Monoclinic Al3B5N4As4 from first principles

This crystal was built from Al3B5N4P4 (Cm; itself made from BN by substitution) by replacing P by As.

Method
We optimised the atoms and lattice with plane-wave PBE in VASP, keeping the symmetry. For comparison we relaxed it with the machine-learned potential PET-MAD-S 1.6.

Computing times, on virtual CPUs of a shared server
Method | k-points | One run
PBE (VASP) | 11×11×3 | 3.7 min on 8 CPUs
r2SCAN (VASP) | 11×11×3 | 11 min on 8 CPUs
PET-MAD-S 1.6 | n/a | under 1 s on 1 CPU
One run is the wall time to compute the 16-atom cell from scratch, at fixed geometry with those k-points, plus any analysis of its bands, orbitals and charges, which differs between methods.

An atom moved by 1.3 Å as the cell relaxed, so its bonds may not be those that it was built with. The cell's proportions changed by 48% as it relaxed. A machine-learned potential finds that this structure, once disturbed, distorts and gains at least 31 meV per atom. The density of states is a broadened average over interpolated bands, and can be 20% or more from the value at the Fermi level itself. A review of the runs doubts the density of states, as the average over energy may be far from the value at the Fermi level itself, and can even change the other way.

Properties
Method | Formation energy (eV/atom) | Volume per atom (Å³) | Bulk modulus (GPa) | Density of states within 0.4 eV of E_F (states/eV per atom)
PBE | −0.227 | 14.28 | n/a | 0.13
PET-MAD-S 1.6 | −0.288 | 13.51 | 74 | n/a

It has no band gap in PBE, and the states at the Fermi level are mainly As p and B p. Local-orbital BLYP in the program SIESTA has no result, as its relaxation didn't settle in 14 steps.

Stability
At 0 K, PET-MAD-S 1.6 finds it unstable, with imaginary vibration in a supercell of 64 atoms (down to 90i cm⁻¹).

Structure
The crystal is monoclinic (Cm). Its primitive cell in extended XYZ format, in Å:
16
Lattice="0 -2.6753 0 6.8065 1.3376 1.3616 -0.8735 0 12.3715" pbc="T T T"
B 4.715 0 3.243
B 1.534 -1.338 5.284
B 5.593 -1.338 5.247
B 2.979 0 6.878
B 3.159 0 10.855
N 4.304 0 1.848
N 4.949 -1.338 3.929
N 2.455 -1.338 6.301
N 3.365 -1.338 11.448
Al -0.177 -1.338 8.933
Al 4.229 -1.338 13.163
Al 2.361 0 1.537
As -0.333 -1.338 11.461
As 0.931 0 3.862
As 5.139 0 6.927
As 2.261 0 8.95